Computed properties of Ge2TiSnO6 (P4mm)

This crystal was derived from Pb2TiSnO6 (P4mm; itself made from PbTiO3 by substitution) by replacing Pb by Ge.

PBEsol: plane-wave DFT (VASP), gave the structure
B3LYP: hybrid DFT (VASP), at the PBEsol geometry
MACE-MPA-0: machine-learned potential, relaxed for itself

A machine-learned potential finds that this structure, once disturbed, distorts and gains at least 76 meV per atom.

Property | Method and value
Band gap (eV) | PBEsol gives 1.07, B3LYP gives 2.66
Formation energy (eV/atom) | PBEsol gives −1.760, MACE-MPA-0 gives −1.822
Volume per atom (Å³) | PBEsol gives 12.85, MACE-MPA-0 gives 13.91
Mean electronic permittivity | PBEsol gives 6.24
Highest TO phonon at Γ (cm⁻¹) | PBEsol gives 868, MACE-MPA-0 gives 865

In PBEsol the gap is indirect; the valence edge is mainly O p and Ge s. Local-orbital PBE in the program CP2K has no result, as it relaxes the parent to another structure.

At 0 K, PBEsol finds it unstable, with imaginary vibration at the zone centre (down to 169i cm⁻¹).

data_Ge2TiSnO6
_symmetry_space_group_name_H-M 'P4mm'
_symmetry_Int_Tables_number 99
_cell_length_a 3.75
_cell_length_b 3.75
_cell_length_c 9.136
_cell_angle_alpha 90
_cell_angle_beta 90
_cell_angle_gamma 90
loop_
_atom_site_label
_atom_site_fract_x
_atom_site_fract_y
_atom_site_fract_z
O1 0 0.5 0.2376
O2 0.5 0.5 0.4872
O3 0 0.5 0.7131
O4 0.5 0.5 0.0131
Ti1 0.5 0.5 0.2987
Sn1 0.5 0.5 0.8044
Ge1 0 0 0.107
Ge2 0 0 0.5783

Computing times, on virtual CPUs of a shared server
Method | k-points | One run
PBEsol (VASP) | 7×7×4 | 3.5 min on 1 CPU
SCAN (VASP) | 7×7×4 | 2.6 min on 2 CPUs
B3LYP (VASP) | 4×4×2 | 5.5 min on 8 CPUs
MACE-MPA-0 | n/a | under 1 s on 1 CPU
One run is the wall time to compute the 10-atom cell from scratch, at fixed geometry with those k-points, plus any analysis of its bands, orbitals and charges, which differs between methods.